Relaxed structures: YAl2

In YAl2, every Al atom was replaced by Sn or Ir. Each began in the structure of YAl2, and the atoms and the lattice relaxed within its symmetry.

YIr2 (Fd-3m), held on the lattice of YAl2, relaxed in r2SCAN (VASP):
{"group": "Fd-3m", "origin": 2, "cell": {"a": 7.849}, "sites": [["Ir", "16c", 0, 0, 0], ["Y", "8b", 0.125, 0.125, 0.625]]}
